Magnetic moments of Ho5Co2Ni15Ge8 (Amm2)

The starting structure is that of Ca5Ni17Ge8 (Amm2), with Ca replaced by Ho, and the Ni on one of its sites replaced by Co.

Method
VASP relaxed the atoms and the lattice in PBE, with PBE PAW potentials (Co, Ni_pv, Ge_d, Ho_3), a 520 eV cutoff, Gaussian smearing of 0.1 eV and 7×3×3 k-points along the computed cell's own vectors. The spins are collinear and spin–orbit coupling is left out, so no moment has an orbital part. An atom's moment is the part within a sphere round it, so the atoms' moments needn't add up to the cell's.

Computing times, on virtual CPUs of a shared server
Method | k-points | Work | Runs | Total CPU time
PBE (VASP) | 7×3×3 | 1 cell of 30 atoms, relaxed | 2 | 7.4 h
A total includes any relaxation, mostly from another method's geometry, and further runs for band edges, spin states, other properties or references, whose cells and meshes can differ.

The 4f electrons of Ho are frozen in the core, as in Ho³⁺, so no computed moment includes theirs. By Hund's rules the free ion has 10 μB, from spin and orbit together, and a crystal's field can lower that. The PBE formation energy is against the pure elements, each relaxed by the same method, and has no fitted corrections. In a test on known compounds, such values lay typically 0.05 eV per atom from measured enthalpies, and over 0.18 in one case of ten. It doesn't show whether the crystal is stable against other compounds.

Results
Property | Method and value
Net spin moment of the 30-atom cell, without the 4f electrons of Ho | PBE gives 0.00 μB
Formation energy | PBE gives −0.513 eV/atom
Volume | PBE gives 14.72 Å³ per atom

In PBE the state given has no atom with a moment of 0.1 μB or more, and no gap or one of under 0.1 eV. Its spins started with sizes of 2.5 μB on Co and 1.5 μB on Ni. The crystal was relaxed from a start with parallel spins. No antiparallel start was tried, and one might keep its moments. The relaxation kept the symmetry of the atoms and their starting spins. Any distortions of under 0.02 Å were then averaged out.

Structure
The crystal is orthorhombic, Amm2 (No. 38), with a = 4.032 Å, b = 24.973 Å, c = 8.769 Å. These and the sites are of the conventional cell, and the computed one has 30 atoms.

Element | Site | Position | Spin moment in PBE, without the 4f electrons of Ho (μB)
Co | 4e | 1/2, 0.4295, 0.4311 | 0.00
Ni | 4d | 0, 0.1682, 0.2126 | 0.00
Ni | 4d | 0, 0.1999, 0.4808 | 0.00
Ni | 4d | 0, 0.0848, 0.3580 | 0.00
Ni | 4e | 1/2, 0.1122, 0.1982 | 0.00
Ni | 4e | 1/2, 0.2150, 0.3080 | 0.00
Ni | 4e | 1/2, 0.3031, 0.1628 | 0.00
Ni | 4e | 1/2, 0.4511, 0.0170 | 0.00
Ni | 2a | 0, 0, 0.9270 | 0.00
Ge | 4d | 0, 0.0872, 0.0597 | 0.00
Ge | 4d | 0, 0.2632, 0.2363 | 0.00
Ge | 4e | 1/2, 0.1383, 0.4582 | 0.00
Ge | 2a | 0, 0, 0.4710 | 0.00
Ge | 2b | 1/2, 0, 0.7578 | 0.00
Ho | 4d | 0, 0.3963, 0.2116 | 0.00
Ho | 4e | 1/2, 0.3049, 0.4954 | 0.00
Ho | 2b | 1/2, 0, 0.2009 | 0.00